Ru5Cu2Al3 (P2/m)

The starting structure is that of RuAl (Pm-3m), with 2/5 of the Al replaced by Cu in one ordered arrangement.

Method
The geometry is from PBEsol (GPAW, 550 eV cutoff) under symmetry constraints. Values from the machine-learned potential PET-OMat-S follow a separate relaxation.

Computing times, on virtual CPUs of a shared server
Method | k-points | One run
PBEsol (GPAW) | 5×11×5 | 2.4 min on 6 CPUs
rSCAN (VASP) | 5×11×5 | not given
PET-OMat-S | n/a | under 1 s on 1 CPU
One run is the wall time to compute the 10-atom cell from scratch, at fixed geometry with those k-points, plus any analysis of its bands, orbitals and charges, which differs between methods.

The density of states is a broadened average over interpolated bands, and can be 20% or more from the value at the Fermi level itself.

Properties
Method | Formation energy (eV/atom) | Volume per atom (Å³) | Bulk modulus (GPa) | Density of states at E_F (states/eV per atom)
PBEsol | −0.164 | 12.94 | n/a | 1.04
PET-OMat-S | −0.189 | 13.30 | 199 | n/a

It has no band gap in PBEsol, and the states at the Fermi level are mainly Ru d.

Stability
At 0 K, PET-OMat-S finds no imaginary vibration in a supercell of 20 atoms.

Structure
Monoclinic, P2/m (No. 10), with a = 6.603 Å, b = 2.961 Å, c = 6.618 Å, β = 90.1°
Al 2m (0.097, 0, 0.699), 1g (1/2, 0, 1/2)
Cu 2m (0.300, 0, 0.099)
Ru 2n (0.600, 1/2, 0.196), 2n (0.204, 1/2, 0.397), 1b (0, 1/2, 0)